Relaxed structures: CuFe2Se4

In CuFe2Se4, every Fe atom was replaced by V, Mn or Ni. Each began in the structure of CuFe2Se4, and the atoms and the lattice relaxed within its symmetry.

CuFe2Se4 (C2/m), spin-polarized, relaxed in r2SCAN:
{"group": "C2/m", "cell": {"a": 12.927, "b": 3.596, "c": 6.218, "beta": 117.62}, "sites": [["Cu", "2a", 0, 0, 0], ["Fe", "4i", 0.2418, 0.5, 0.7078], ["Se", "4i", 0.1152, 0, 0.4513], ["Se", "4i", 0.14, 0.5, 0.9789]]}

CuFe2Se4 (C2/m), spin-polarized, relaxed in HISS (doubtful: it relaxed to a cell whose proportions differ from the given one's by over 8%):
{"group": "C2/m", "cell": {"a": 12.752, "b": 3.851, "c": 6.307, "beta": 119.56}, "sites": [["Cu", "2a", 0, 0, 0], ["Fe", "4i", 0.2372, 0.5, 0.72], ["Se", "4i", 0.1161, 0, 0.448], ["Se", "4i", 0.1349, 0.5, 0.977]]}

CuFe2Se4 (C2/m), spin-polarized, relaxed in HSE06:
{"group": "C2/m", "cell": {"a": 12.794, "b": 3.828, "c": 6.251, "beta": 119.14}, "sites": [["Cu", "2a", 0, 0, 0], ["Fe", "4i", 0.2396, 0.5, 0.7565], ["Se", "4i", 0.1184, 0, 0.7846], ["Se", "4i", 0.1352, 0.5, 0.295]]}

CuV2Se4 (C2/m), relaxed in PBEsol:
{"group": "C2/m", "cell": {"a": 13.214, "b": 3.332, "c": 6.037, "beta": 116.25}, "sites": [["Cu", "2a", 0, 0, 0], ["Se", "4i", 0.1069, 0, 0.4505], ["Se", "4i", 0.1434, 0.5, 0.9734], ["V", "4i", 0.2452, 0.5, 0.6868]]}

CuV2Se4 (C2/m), relaxed in HSE06:
{"group": "C2/m", "cell": {"a": 13.415, "b": 3.415, "c": 6.1, "beta": 116.63}, "sites": [["Cu", "2a", 0, 0, 0], ["Se", "4i", 0.1133, 0, 0.7635], ["Se", "4i", 0.1458, 0.5, 0.3095], ["V", "4i", 0.2497, 0.5, 0.8108]]}

CuMn2Se4 (C2/m), spin-polarized, relaxed in PBEsol:
{"group": "C2/m", "cell": {"a": 12.927, "b": 3.565, "c": 6.116, "beta": 118.16}, "sites": [["Cu", "2a", 0, 0, 0], ["Mn", "4i", 0.2487, 0.5, 0.7305], ["Se", "4i", 0.1222, 0, 0.4642], ["Se", "4i", 0.1326, 0.5, 0.9633]]}

CuMn2Se4 (C2/m), spin-polarized, relaxed in HISS:
{"group": "C2/m", "cell": {"a": 13.007, "b": 3.834, "c": 6.468, "beta": 119.38}, "sites": [["Cu", "2a", 0, 0, 0], ["Mn", "4i", 0.2356, 0.5, 0.719], ["Se", "4i", 0.1122, 0, 0.4391], ["Se", "4i", 0.1344, 0.5, 0.9782]]}

CuMn2Se4 (C2/m), spin-polarized, relaxed in HSE06:
{"group": "C2/m", "cell": {"a": 13.158, "b": 3.786, "c": 6.429, "beta": 119.23}, "sites": [["Cu", "2a", 0, 0, 0], ["Mn", "4i", 0.239, 0.5, 0.723], ["Se", "4i", 0.1156, 0, 0.4428], ["Se", "4i", 0.1345, 0.5, 0.9745]]}

CuNi2Se4 (C2/m), relaxed in PBEsol:
{"group": "C2/m", "cell": {"a": 11.925, "b": 3.659, "c": 6.238, "beta": 121.07}, "sites": [["Cu", "2a", 0, 0, 0], ["Ni", "4i", 0.2467, 0.5, 0.7349], ["Se", "4i", 0.128, 0, 0.4711], ["Se", "4i", 0.1355, 0.5, 0.9657]]}

CuNi2Se4 (C2/m), relaxed in HSE06:
{"group": "C2/m", "cell": {"a": 12.731, "b": 3.598, "c": 6.15, "beta": 118.73}, "sites": [["Cu", "2a", 0, 0, 0], ["Ni", "4i", 0.2471, 0.5, 0.7591], ["Se", "4i", 0.1352, 0, 0.7991], ["Se", "4i", 0.141, 0.5, 0.3097]]}

CuNi2Se4 (C2/m), held on the lattice of CuFe2Se4, relaxed in r2SCAN:
{"group": "C2/m", "cell": {"a": 12.923, "b": 3.6, "c": 6.215, "beta": 117.57}, "sites": [["Cu", "2a", 0, 0, 0], ["Ni", "4i", 0.2453, 0.5, 0.7338], ["Se", "4i", 0.1364, 0, 0.471], ["Se", "4i", 0.1401, 0.5, 0.9767]]}

CuNi2Se4 (C2/m), held on the lattice of CuFe2Se4, relaxed in PBEsol:
{"group": "C2/m", "cell": {"a": 12.425, "b": 3.52, "c": 5.858, "beta": 117.55}, "sites": [["Cu", "2a", 0, 0, 0], ["Ni", "4i", 0.2445, 0.5, 0.7241], ["Se", "4i", 0.1222, 0, 0.47], ["Se", "4i", 0.1409, 0.5, 0.9783]]}

CuNi2Se4 (C2/m), held on the lattice of CuFe2Se4, relaxed in HSE06:
{"group": "C2/m", "cell": {"a": 12.792, "b": 3.829, "c": 6.25, "beta": 119.14}, "sites": [["Cu", "2a", 0, 0, 0], ["Ni", "4i", 0.2448, 0.5, 0.7556], ["Se", "4i", 0.1398, 0, 0.8094], ["Se", "4i", 0.1436, 0.5, 0.309]]}
